Relaxed structures: TiMoC

One point defect at a time was put into TiMoC: C vacancy; Ti-on-Mo antisite. The perfect cell has 27 atoms. Its lattice was held, and the atoms relaxed.

A neutral C vacancy in TiMoC (P3m1), 27-atom cell, relaxed in PBE (VASP):
{"group": "R3m", "cell": {"a": 9.045, "c": 14.466}, "sites": [["C", "3a", 0, 0, 0.3358], ["C", "3a", 0, 0, 0.6648], ["C", "18c", 0.0026, 0.3351, 0.6672], ["Mo", "9b", 0.2195, 0.1098, 0.0851], ["Mo", "9b", 0.2197, 0.4394, 0.0844], ["Mo", "9b", 0.2202, 0.1101, 0.7497], ["Ti", "9b", 0.1007, 0.5503, 0.577], ["Ti", "9b", 0.1096, 0.5548, 0.2502], ["Ti", "9b", 0.1107, 0.2213, 0.2524]]}

A neutral Ti-on-Mo antisite in TiMoC (P3m1), 27-atom cell, relaxed in PBE (VASP):
{"group": "R3m", "cell": {"a": 9.045, "c": 14.466}, "sites": [["C", "9b", 0.1093, 0.5546, 0.2222], ["C", "9b", 0.1108, 0.2217, 0.2212], ["C", "9b", 0.1111, 0.2222, 0.8889], ["Mo", "3a", 0, 0, 0.305], ["Mo", "3a", 0, 0, 0.9731], ["Mo", "18c", 0.0011, 0.3334, 0.306], ["Ti", "3a", 0, 0, 0.6403], ["Ti", "9b", 0.2214, 0.4428, 0.4729], ["Ti", "9b", 0.2214, 0.1107, 0.4721], ["Ti", "9b", 0.2216, 0.4432, 0.8045]]}
